Relaxed structures: ZnTe

Biaxial strain was applied to ZnTe in the (001) plane. Positive strain is tensile. The atoms and the rest of the lattice relaxed, so that the only stress is the imposed one.

ZnTe (F-43m), relaxed in revPBE (VASP):
{"group": "F-43m", "cell": {"a": 6.243}, "sites": [["Te", "4c", 0.25, 0.25, 0.25], ["Zn", "4b", 0, 0, 0.5]]}

ZnTe (F-43m), relaxed in PBE+D3(BJ) (CP2K):
{"group": "F-43m", "cell": {"a": 6.117}, "sites": [["Te", "4d", 0.25, 0.25, 0.75], ["Zn", "4b", 0, 0, 0.5]]}

ZnTe (F-43m), -0.8% biaxial strain in the (001) plane, relaxed in PBEsol (Quantum ESPRESSO):
{"group": "I-4m2", "cell": {"a": 4.254, "c": 6.122}, "sites": [["Te", "2d", 0, 0.5, 0.75], ["Zn", "2b", 0, 0, 0.5]]}

ZnTe (F-43m), -0.8% biaxial strain in the (001) plane, relaxed in revPBE (VASP):
{"group": "I-4m2", "cell": {"a": 4.379, "c": 6.294}, "sites": [["Te", "2d", 0, 0.5, 0.75], ["Zn", "2b", 0, 0, 0.5]]}

ZnTe (F-43m), -0.8% biaxial strain in the (001) plane, relaxed in r2SCAN (VASP):
{"group": "I-4m2", "cell": {"a": 4.29, "c": 6.17}, "sites": [["Te", "2d", 0, 0.5, 0.75], ["Zn", "2b", 0, 0, 0.5]]}

ZnTe (F-43m), -0.8% biaxial strain in the (001) plane, relaxed in PBE+D3(BJ) (CP2K):
{"group": "I-4m2", "cell": {"a": 4.291, "c": 6.174}, "sites": [["Te", "2d", 0, 0.5, 0.75], ["Zn", "2b", 0, 0, 0.5]]}

ZnTe (F-43m), +0.8% biaxial strain in the (001) plane, relaxed in PBEsol (Quantum ESPRESSO):
{"group": "I-4m2", "cell": {"a": 4.323, "c": 6.009}, "sites": [["Te", "2d", 0, 0.5, 0.75], ["Zn", "2b", 0, 0, 0.5]]}

ZnTe (F-43m), +0.8% biaxial strain in the (001) plane, relaxed in revPBE (VASP):
{"group": "I-4m2", "cell": {"a": 4.45, "c": 6.192}, "sites": [["Te", "2c", 0, 0.5, 0.25], ["Zn", "2b", 0, 0, 0.5]]}

ZnTe (F-43m), +0.8% biaxial strain in the (001) plane, relaxed in r2SCAN (VASP):
{"group": "I-4m2", "cell": {"a": 4.359, "c": 6.062}, "sites": [["Te", "2d", 0, 0.5, 0.75], ["Zn", "2b", 0, 0, 0.5]]}

ZnTe (F-43m), +0.8% biaxial strain in the (001) plane, relaxed in PBE+D3(BJ) (CP2K):
{"group": "I-4m2", "cell": {"a": 4.36, "c": 6.06}, "sites": [["Te", "2d", 0, 0.5, 0.75], ["Zn", "2b", 0, 0, 0.5]]}

ZnTe (F-43m), +1.6% biaxial strain in the (001) plane, relaxed in PBEsol (Quantum ESPRESSO):
{"group": "I-4m2", "cell": {"a": 4.357, "c": 5.951}, "sites": [["Te", "2d", 0, 0.5, 0.75], ["Zn", "2b", 0, 0, 0.5]]}

ZnTe (F-43m), +1.6% biaxial strain in the (001) plane, relaxed in revPBE (VASP):
{"group": "I-4m2", "cell": {"a": 4.485, "c": 6.141}, "sites": [["Te", "2d", 0, 0.5, 0.75], ["Zn", "2b", 0, 0, 0.5]]}

ZnTe (F-43m), +1.6% biaxial strain in the (001) plane, relaxed in r2SCAN (VASP):
{"group": "I-4m2", "cell": {"a": 4.393, "c": 6.009}, "sites": [["Te", "2d", 0, 0.5, 0.75], ["Zn", "2b", 0, 0, 0.5]]}

ZnTe (F-43m), +1.6% biaxial strain in the (001) plane, relaxed in PBE+D3(BJ) (CP2K):
{"group": "I-4m2", "cell": {"a": 4.395, "c": 6.003}, "sites": [["Te", "2d", 0, 0.5, 0.75], ["Zn", "2b", 0, 0, 0.5]]}

ZnTe (F-43m), +1.6% biaxial strain in the (001) plane, other dimensions held, relaxed in PBEsol (Quantum ESPRESSO):
{"group": "I-4m2", "cell": {"a": 4.357, "c": 6.064}, "sites": [["Te", "2d", 0, 0.5, 0.75], ["Zn", "2b", 0, 0, 0.5]]}

ZnTe (F-43m), +1.6% biaxial strain in the (001) plane, other dimensions held, relaxed in revPBE (VASP):
{"group": "I-4m2", "cell": {"a": 4.485, "c": 6.243}, "sites": [["Te", "2d", 0, 0.5, 0.75], ["Zn", "2b", 0, 0, 0.5]]}

ZnTe (F-43m), +1.6% biaxial strain in the (001) plane, other dimensions held, relaxed in r2SCAN (VASP):
{"group": "I-4m2", "cell": {"a": 4.393, "c": 6.115}, "sites": [["Te", "2d", 0, 0.5, 0.75], ["Zn", "2b", 0, 0, 0.5]]}

ZnTe (F-43m), +1.6% biaxial strain in the (001) plane, other dimensions held, relaxed in PBE+D3(BJ) (CP2K):
{"group": "I-4m2", "cell": {"a": 4.395, "c": 6.117}, "sites": [["Te", "2d", 0, 0.5, 0.75], ["Zn", "2b", 0, 0, 0.5]]}
